Monoclinic Ag2Mg4Ga2Se7S from first principles

Ag2Mg4Ga2Se7S was derived from AgCd2GaS4 (Pmn21) by replacing Cd by Mg, then replacing 87.5% of the S by Se in an ordered pattern.

How was it computed?
VASP relaxed the cell in r2SCAN, with PBE PAW potentials (Mg, S, Ga_d, Se, Ag), a 450 eV cutoff, Gaussian smearing of 0.02 eV. That geometry also served for the hybrid HSE06@PBE (GPAW). A copy was also relaxed with PBEsol (VASP).

Computing times, on virtual CPUs of a shared AMD EPYC server
Method | k-points | One run
r2SCAN (VASP) | 3×4×4 | not given
PBEsol (VASP) | 3×4×4 | not given
mBJ (VASP) | 3×4×4 | not given
HSE06@PBE (GPAW) | 2×2×2 | 4.1 min on 4 CPUs
One run is the wall time to compute the 16-atom cell from scratch, at fixed geometry with those k-points, plus any analysis of its bands, orbitals and charges, which differs between methods.

The formation energy's elemental references include the S8 molecule.

Where are the atoms?
The crystal is monoclinic (Pm). Its primitive cell in fractional coordinates:
a, b, c = 8.401, 7.083, 6.759 Å; α, β, γ = 89.74°, 90°, 90°
Se 0 0.3555 0.9039
Se 0.5 0.6437 0.4017
Se 0 0.688 0.3654
Se 0.7334 0.1708 0.3882
Se 0.2387 0.8327 0.8904
Se 0.7613 0.8327 0.8904
Se 0.2666 0.1708 0.3882
S 0.5 0.3085 0.8596
Ga 0.5 0.3224 0.5191
Ga 0 0.6809 0.0091
Ag 0.5 0.6413 0.0073
Ag 0 0.3383 0.512
Mg 0.7473 0.8276 0.5105
Mg 0.256 0.1796 0.0061
Mg 0.2527 0.8276 0.5105
Mg 0.744 0.1796 0.0061

What does the calculation predict?
Property | Method and value
Band gap (eV) | r2SCAN gives 2.14, HSE06@PBE gives 2.60, PBEsol gives 1.47
Formation energy (eV/atom) | r2SCAN gives −1.019, PBEsol gives −0.828
Volume per atom (Å³) | r2SCAN gives 25.14, PBEsol gives 24.80
Harmonic-mean electron mass (m_e) | r2SCAN gives 0.185, PBEsol gives 0.146

In r2SCAN the gap is direct; the valence edge is mainly Se p and Ag d.

What is known of its stability?
At 0 K, the machine-learned potential PET-MAD-S 1.6 finds no imaginary vibration in a supercell of 32 atoms.